Relaxed structures: MgZn2S2Se

One point defect at a time was put into strained MgZn2S2Se: Se-on-Mg antisite; Mg interstitial. The perfect cell has 24 atoms. Its lattice was held, and the atoms relaxed.

A neutral Se-on-Mg antisite in MgZn2S2Se (P3m1), under +1.5% of biaxial strain in the (0001) plane (on the ordered crystal's own axes), 24-atom cell, relaxed in PBE (VASP):
24
Lattice="4.0395 6.9966 0 4.0395 -6.9966 0 0 0 -9.6471" pbc="T T T"
Zn 6.044 -3.507 -9.574
Zn 4.082 0.025 -9.608
Zn 7.987 -0.001 -9.589
Zn 6.012 3.419 -9.589
S 2.032 -1.159 -9.032
S 4.005 -4.684 -8.874
S 6.033 -1.187 -8.867
S 4.009 2.32 -8.867
Se 2.676 -0.787 -6.68
Mg 3.937 -4.723 -6.423
Mg 6.098 -1.199 -6.38
Mg 4.031 2.382 -6.38
S 6.009 1.137 -5.609
S 3.991 4.637 -5.617
S 4.141 -2.427 -5.544
S 1.988 1.301 -5.544
Zn 3.947 4.611 -3.357
Zn 6.058 1.165 -3.268
Zn 3.967 -2.361 -3.171
Zn 1.959 1.118 -3.171
Se 5.997 -3.534 -2.387
Se 8.028 -0.064 -2.406
Se 4.03 -0.005 -2.438
Se 5.979 3.486 -2.406

A neutral Mg interstitial in MgZn2S2Se (P3m1), under +1.5% of biaxial strain in the (0001) plane (on the ordered crystal's own axes), 24-atom cell, relaxed in PBE (VASP):
25
Lattice="4.0395 6.9966 0 4.0395 -6.9966 0 0 0 -9.6471" pbc="T T T"
Mg 4.04 -6.807 -9.492
Zn 2.094 -3.293 -9.471
Zn 5.985 -3.293 -9.471
Zn 4.04 0.191 -9.43
S 4.04 -4.429 -8.761
S 4.04 2.438 -8.777
S 2.137 -0.96 -8.728
S 5.942 -0.96 -8.728
Mg 4.04 2.49 -6.355
Mg 4.04 -4.454 -6.281
Mg 2.059 -0.964 -6.309
Mg 6.02 -0.964 -6.309
S 4.04 4.848 -5.655
S 2.024 1.363 -5.585
S 6.055 1.363 -5.585
S 4.04 -2.137 -5.53
Zn 4.04 4.853 -3.353
Zn 2.041 1.338 -3.25
Zn 6.038 1.338 -3.25
Zn 4.04 -2.099 -3.204
Se 4.04 -6.776 -2.484
Se 2.068 -3.343 -2.417
Se 6.011 -3.343 -2.417
Se 4.04 0.203 -2.321
Zn 4.04 4.737 -0.779
